Relaxed structures from a DFT study of Gd on Ga's site in GaN (P63mc); neutral

They can include metastable forms, forms that only their symmetry keeps from distorting, and reference structures, such as a clean host or a free molecule. Many lattices were held, and may come from another functional.

A supercell with the defect (35 Ga, 1 Gd and 36 N atoms), relaxed in r2SCAN:
72
Lattice="9.567 0 0 4.7835 8.2853 0 0 0 10.3854" pbc="T T T"
Ga 3.229 1.828 0
Ga 6.338 1.828 0
Ga 4.783 4.603 -0.001
Ga 7.963 4.643 0
Ga 11.17 4.643 0
Ga 6.408 7.336 0
Ga 12.725 7.336 0
N 9.567 7.364 1.949
N 3.183 1.838 1.962
N 6.384 1.838 1.962
N 4.783 4.603 1.952
N 7.978 4.599 1.962
N 11.156 4.599 1.962
N 6.377 7.371 1.962
N 12.756 7.371 1.962
N 9.567 1.841 2.2
Ga 4.783 0.917 2.595
Ga 3.189 3.683 2.593
Ga 6.377 3.683 2.593
Ga 4.783 6.443 2.594
Ga 7.975 6.446 2.595
Ga 11.158 6.445 2.595
Ga 1.612 0.91 2.671
Ga 7.955 0.91 2.671
Ga 9.567 3.702 2.671
N 4.783 0.916 4.545
N 3.192 3.684 4.545
N 6.374 3.684 4.545
N 4.783 6.44 4.545
N 7.976 6.446 4.545
N 11.158 6.446 4.545
N 1.609 0.912 4.614
N 7.957 0.912 4.614
N 9.567 3.699 4.614
Ga 3.205 1.849 5.196
Ga 6.361 1.849 5.196
Ga 9.567 1.841 5.216
Ga 4.783 4.603 5.195
Ga 7.957 4.613 5.195
Ga 11.176 4.613 5.196
Ga 6.379 7.346 5.196
Ga 12.754 7.346 5.196
Ga 9.567 7.364 5.195
N 3.209 1.854 7.135
N 6.357 1.854 7.135
N 7.95 4.614 7.135
N 11.183 4.614 7.135
N 6.376 7.34 7.135
N 12.757 7.34 7.135
N 9.567 1.841 7.207
N 4.783 4.603 7.153
N 9.567 7.364 7.152
Ga 1.641 0.894 7.743
Ga 7.925 0.893 7.743
Ga 9.567 3.736 7.743
Ga 4.783 0.921 7.794
Ga 3.191 3.683 7.792
Ga 6.376 3.683 7.792
Ga 4.783 6.442 7.792
Ga 7.971 6.443 7.795
Ga 11.162 6.443 7.795
N 1.791 0.807 9.655
N 7.775 0.807 9.655
N 4.783 0.917 9.744
N 9.567 3.909 9.655
N 7.975 6.446 9.744
N 11.158 6.446 9.744
N 3.184 3.679 9.753
N 6.382 3.679 9.753
N 4.783 6.449 9.753
Gd 9.567 1.841 10.366
Ga 9.567 7.365 10.376

A supercell with the defect (95 Ga, 1 Gd and 96 N atoms), relaxed in r2SCAN:
192
Lattice="12.756 0 0 6.378 11.047 0 0 0 15.5782" pbc="T T T"
Ga 6.378 1.846 0.006
Ga 4.786 4.605 -0.001
Ga 7.972 4.604 -0.001
Ga 6.379 7.364 -0.001
Ga 9.563 7.363 0.006
Ga 15.949 7.362 0.006
N 3.188 1.839 1.958
N 6.377 1.843 1.962
N 9.566 1.838 1.958
N 4.782 4.602 1.956
N 7.973 4.602 1.956
N 11.163 4.603 1.958
N 14.348 4.603 1.958
N 6.378 7.366 1.956
N 9.565 7.363 1.962
N 12.755 7.363 1.955
N 15.946 7.363 1.962
N 7.974 10.127 1.958
N 11.16 10.127 1.955
N 14.351 10.126 1.955
N 17.537 10.127 1.958
N 12.755 1.84 2.176
Ga 4.786 0.919 2.601
Ga 7.969 0.919 2.601
Ga 3.187 3.681 2.599
Ga 6.378 3.683 2.598
Ga 9.568 3.681 2.599
Ga 4.784 6.443 2.598
Ga 7.971 6.443 2.597
Ga 11.161 6.446 2.601
Ga 14.35 6.446 2.601
Ga 6.377 9.207 2.599
Ga 9.569 9.204 2.602
Ga 12.755 9.205 2.593
Ga 15.942 9.203 2.601
Ga 1.614 0.909 2.655
Ga 11.14 0.908 2.655
Ga 12.756 3.705 2.655
N 12.757 9.206 4.549
N 1.613 0.911 4.599
N 4.786 0.921 4.556
N 7.972 0.921 4.556
N 11.145 0.911 4.599
N 3.188 3.682 4.558
N 6.379 3.684 4.552
N 9.57 3.682 4.558
N 12.757 3.703 4.599
N 4.785 6.444 4.552
N 7.973 6.444 4.552
N 11.162 6.446 4.556
N 14.352 6.446 4.556
N 6.379 9.208 4.558
N 9.569 9.205 4.556
N 15.945 9.205 4.556
Ga 3.199 1.843 5.212
Ga 6.379 1.843 5.192
Ga 9.559 1.843 5.212
Ga 12.757 1.842 5.191
Ga 4.785 4.604 5.191
Ga 7.973 4.604 5.191
Ga 11.157 4.61 5.212
Ga 14.357 4.61 5.212
Ga 6.379 7.364 5.191
Ga 9.567 7.365 5.193
Ga 12.757 7.367 5.192
Ga 15.947 7.365 5.192
Ga 7.976 10.119 5.212
Ga 11.164 10.126 5.193
Ga 14.35 10.126 5.192
Ga 17.537 10.119 5.212
N 6.377 1.842 7.147
N 4.785 4.604 7.146
N 7.97 4.604 7.146
N 6.377 7.362 7.146
N 9.565 7.363 7.147
N 12.755 7.366 7.147
N 15.946 7.363 7.147
N 11.162 10.125 7.147
N 14.348 10.125 7.146
N 3.191 1.842 7.163
N 9.564 1.842 7.163
N 12.755 1.841 7.154
N 11.159 4.604 7.163
N 14.352 4.604 7.163
N 7.972 10.123 7.163
N 17.538 10.123 7.163
Ga 1.591 0.922 7.795
Ga 4.787 0.918 7.788
Ga 7.968 0.918 7.788
Ga 11.164 0.922 7.795
Ga 3.194 3.685 7.79
Ga 6.377 3.683 7.788
Ga 9.561 3.685 7.79
Ga 12.755 3.678 7.796
Ga 4.784 6.443 7.788
Ga 7.971 6.443 7.788
Ga 11.161 6.448 7.788
Ga 14.35 6.448 7.788
Ga 6.377 9.199 7.79
Ga 9.57 9.203 7.788
Ga 12.755 9.205 7.789
Ga 15.94 9.203 7.788
N 4.789 0.918 9.74
N 7.968 0.918 9.739
N 3.196 3.687 9.738
N 6.379 3.684 9.743
N 9.561 3.687 9.738
N 4.785 6.444 9.743
N 7.973 6.444 9.743
N 11.163 6.451 9.74
N 14.35 6.451 9.74
N 6.379 9.199 9.739
N 9.573 9.204 9.74
N 12.757 9.206 9.744
N 15.94 9.204 9.739
N 1.592 0.923 9.757
N 11.165 0.923 9.757
N 12.757 3.68 9.757
Ga 3.199 1.847 10.369
Ga 6.378 1.843 10.382
Ga 9.557 1.846 10.369
Ga 12.756 1.842 10.412
Ga 4.787 4.605 10.386
Ga 7.971 4.605 10.386
Ga 11.153 4.61 10.369
Ga 14.36 4.61 10.369
Ga 6.379 7.363 10.386
Ga 9.567 7.365 10.382
Ga 12.757 7.367 10.384
Ga 15.946 7.365 10.382
Ga 7.974 10.117 10.369
Ga 11.163 10.127 10.384
Ga 14.35 10.126 10.384
Ga 17.539 10.116 10.369
N 6.377 1.845 12.334
N 3.211 1.851 12.315
N 9.543 1.851 12.314
N 4.786 4.604 12.342
N 7.969 4.604 12.342
N 11.141 4.617 12.316
N 14.37 4.617 12.315
N 6.377 7.361 12.342
N 9.563 7.362 12.334
N 12.755 7.364 12.34
N 15.947 7.362 12.334
N 7.974 10.101 12.316
N 11.16 10.126 12.34
N 14.349 10.126 12.34
N 17.536 10.101 12.315
N 12.755 1.84 12.405
Ga 1.649 0.889 12.937
Ga 11.104 0.888 12.935
Ga 12.755 3.745 12.937
Ga 4.791 0.921 12.978
Ga 7.963 0.921 12.978
Ga 3.19 3.683 12.975
Ga 6.377 3.682 12.981
Ga 9.565 3.682 12.975
Ga 4.783 6.444 12.981
Ga 7.972 6.444 12.981
Ga 11.156 6.45 12.978
Ga 14.354 6.45 12.978
Ga 6.377 9.204 12.975
Ga 9.57 9.198 12.978
Ga 12.755 9.205 12.981
Ga 15.94 9.197 12.978
N 1.811 0.798 14.851
N 10.945 0.796 14.85
N 4.825 0.916 14.932
N 7.931 0.915 14.932
N 3.186 3.681 14.938
N 6.379 3.685 14.939
N 9.573 3.68 14.938
N 12.758 3.931 14.851
N 4.786 6.444 14.939
N 7.971 6.444 14.939
N 11.146 6.483 14.932
N 14.367 6.483 14.932
N 6.378 9.213 14.938
N 9.593 9.173 14.932
N 12.756 9.206 14.935
N 15.92 9.173 14.932
Gd 12.753 1.839 15.533
Ga 3.252 1.828 15.573
Ga 9.503 1.827 15.573
Ga 11.144 4.665 15.573
Ga 14.37 4.665 15.573
Ga 12.756 7.371 15.573
Ga 8.018 10.08 15.573
Ga 11.167 10.124 15.573
Ga 14.345 10.124 15.573
Ga 17.495 10.079 15.573

A supercell with the defect (35 Ga, 1 Gd and 36 N atoms), relaxed in HSE06 with r2SCAN's correction to the forces for the k-mesh:
72
Lattice="9.5511 0 0 4.7755 8.2715 0 0 0 10.3603" pbc="T T T"
N 4.773 4.593 1.945
N 9.548 7.35 1.942
N 3.176 1.833 1.955
N 6.37 1.833 1.955
N 7.962 4.589 1.955
N 11.135 4.589 1.955
N 6.364 7.356 1.955
N 12.732 7.356 1.955
N 9.548 1.835 2.181
Ga 4.773 0.914 2.585
Ga 3.182 3.675 2.583
Ga 6.364 3.675 2.583
Ga 4.773 6.43 2.583
Ga 7.96 6.433 2.585
Ga 11.138 6.433 2.585
Ga 1.606 0.907 2.657
Ga 7.94 0.907 2.658
Ga 9.548 3.693 2.657
N 4.778 0.918 4.532
N 3.19 3.681 4.532
N 6.367 3.68 4.532
N 4.778 6.432 4.532
N 7.965 6.438 4.532
N 11.142 6.438 4.532
N 1.609 0.913 4.597
N 7.948 0.913 4.598
N 9.554 3.695 4.597
Ga 3.202 1.848 5.179
Ga 6.354 1.848 5.179
Ga 9.553 1.84 5.198
Ga 4.778 4.597 5.178
Ga 7.947 4.608 5.179
Ga 11.16 4.608 5.179
Ga 6.371 7.337 5.179
Ga 12.736 7.337 5.179
Ga 9.553 7.355 5.178
N 3.201 1.848 7.115
N 6.345 1.848 7.115
N 4.773 4.593 7.133
N 7.935 4.604 7.115
N 11.161 4.604 7.115
N 6.363 7.326 7.115
N 9.548 7.35 7.131
N 12.733 7.326 7.115
N 9.548 1.836 7.186
Ga 1.635 0.89 7.722
Ga 7.911 0.89 7.723
Ga 9.549 3.727 7.722
Ga 4.773 0.918 7.771
Ga 3.183 3.675 7.769
Ga 6.363 3.675 7.769
Ga 4.773 6.429 7.769
Ga 7.956 6.431 7.771
Ga 11.141 6.431 7.771
N 1.785 0.811 9.633
N 7.771 0.811 9.633
N 9.554 3.898 9.633
N 4.778 0.918 9.718
N 3.182 3.676 9.727
N 6.375 3.676 9.727
N 4.778 6.441 9.727
N 7.965 6.438 9.718
N 11.142 6.438 9.718
Gd 9.553 1.84 10.334
Ga 9.553 7.355 10.347
Ga 3.226 1.828 10.356
Ga 6.33 1.828 10.356
Ga 4.778 4.597 10.355
Ga 7.953 4.638 10.355
Ga 11.154 4.638 10.356
Ga 6.401 7.327 10.355
Ga 12.706 7.327 10.356

A supercell with the defect (35 Ga, 1 Gd and 36 N atoms), relaxed in PBEsol with r2SCAN's correction to the forces for the k-mesh:
72
Lattice="9.5416 0 0 4.7708 8.2633 0 0 0 10.3637" pbc="T T T"
N 4.768 4.588 1.944
N 9.539 7.342 1.941
N 3.172 1.831 1.954
N 6.364 1.831 1.954
N 7.953 4.585 1.954
N 11.124 4.584 1.954
N 6.357 7.349 1.954
N 12.72 7.348 1.954
N 9.539 1.834 2.188
Ga 4.768 0.912 2.586
Ga 3.179 3.671 2.585
Ga 6.357 3.671 2.585
Ga 4.768 6.424 2.585
Ga 7.952 6.427 2.586
Ga 11.126 6.426 2.586
Ga 1.605 0.906 2.659
Ga 7.931 0.905 2.66
Ga 9.539 3.691 2.659
N 4.774 0.917 4.532
N 3.187 3.677 4.532
N 6.361 3.677 4.532
N 4.774 6.425 4.532
N 7.958 6.432 4.532
N 11.131 6.432 4.532
N 1.608 0.912 4.599
N 7.94 0.912 4.599
N 9.545 3.692 4.599
Ga 3.2 1.847 5.182
Ga 6.347 1.847 5.182
Ga 9.544 1.839 5.199
Ga 4.774 4.593 5.181
Ga 7.939 4.604 5.182
Ga 11.15 4.604 5.182
Ga 6.365 7.33 5.182
Ga 9.544 7.348 5.182
Ga 12.723 7.329 5.182
N 3.198 1.847 7.116
N 6.337 1.847 7.117
N 4.768 4.588 7.134
N 7.927 4.599 7.116
N 11.151 4.599 7.116
N 6.357 7.318 7.117
N 9.539 7.342 7.133
N 12.72 7.317 7.116
N 9.538 1.833 7.185
Ga 1.633 0.89 7.724
Ga 7.902 0.889 7.723
Ga 9.539 3.723 7.724
Ga 4.768 0.917 7.776
Ga 3.179 3.671 7.773
Ga 6.357 3.671 7.773
Ga 4.768 6.423 7.773
Ga 7.948 6.424 7.776
Ga 11.13 6.424 7.776
N 1.788 0.809 9.631
N 7.758 0.807 9.63
N 9.545 3.9 9.631
N 4.773 0.918 9.721
N 3.18 3.673 9.729
N 6.369 3.673 9.729
N 4.774 6.435 9.729
N 7.958 6.431 9.72
N 11.132 6.431 9.721
Gd 9.542 1.838 10.341
Ga 3.221 1.828 10.361
Ga 6.325 1.828 10.361
Ga 4.774 4.593 10.36
Ga 7.945 4.632 10.361
Ga 11.144 4.632 10.361
Ga 6.393 7.32 10.361
Ga 9.544 7.348 10.351
Ga 12.696 7.319 10.361
